Au2Cu3InSn6 (R-3)

The starting structure is that of AuSn (P6_3/mmc), with 1/2 of the Au replaced by Cu and 1/6 of the Au replaced by In in one ordered arrangement.

Structure relaxed by r2SCAN in our DFT code. Relaxed separately: PBEsol (our DFT code) and the machine-learned potential PET-OMat-S.

Computing times, on virtual CPUs of a shared AMD EPYC server
Method | k-points | One run
r2SCAN (our DFT code) | 5×5×5 | 66 s on 1 CPU
r2SCAN (VASP) | 5×5×5 | not given
PBEsol (our DFT code) | 5×5×5 | 55 s on 1 CPU
r2SCAN+SOC (our DFT code) | 5×5×5 | 94 s on 2 CPUs
HSE06 (our DFT code) | 5×5×5 | 49 s on 8 CPUs
HSE12s (our DFT code) | 5×5×5 | 68 s on 8 CPUs
PET-OMat-S | n/a | under 1 s on 1 CPU
One run is the wall time to compute the 12-atom cell from scratch, at fixed geometry with those k-points, plus any analysis of its bands, orbitals and charges, which differs between methods.

The density of states is a broadened average over interpolated bands, and can be 20% or more from the value at the Fermi level itself.

Property | Method and value
Formation energy (eV/atom) | r2SCAN gives −0.018, PBEsol gives −0.087, PET-OMat-S gives −0.057
Volume per atom (Å³) | r2SCAN gives 21.58, PBEsol gives 21.19, PET-OMat-S gives 22.36
Bulk modulus (GPa) | PBEsol gives 79, PET-OMat-S gives 60
Density of states within 0.4 eV of E_F (states/eV per atom) | r2SCAN gives 0.37, PBEsol gives 0.38
Highest phonon at Γ (cm⁻¹) | PBEsol gives 215, PET-OMat-S gives 190

It has no band gap in r2SCAN. It has none in HSE06 or HSE12s either.

At 0 K, PBEsol finds no imaginary vibration at the zone centre.

The crystal is trigonal (R-3). Its primitive cell in POSCAR format:
Au2Cu3InSn6
1.0
3.7594 2.1705 5.2903
-3.7594 2.1705 5.2903
0 -4.341 5.2903
Cu In Sn Au
3 1 6 2
Direct
0 0 0
0.3357 0.3357 0.3357
0.6643 0.6643 0.6643
0.5 0.5 0.5
0.4062 0.7513 0.0559
0.2487 0.9441 0.5938
0.7513 0.0559 0.4062
0.5938 0.2487 0.9441
0.0559 0.4062 0.7513
0.9441 0.5938 0.2487
0.8336 0.8336 0.8336
0.1664 0.1664 0.1664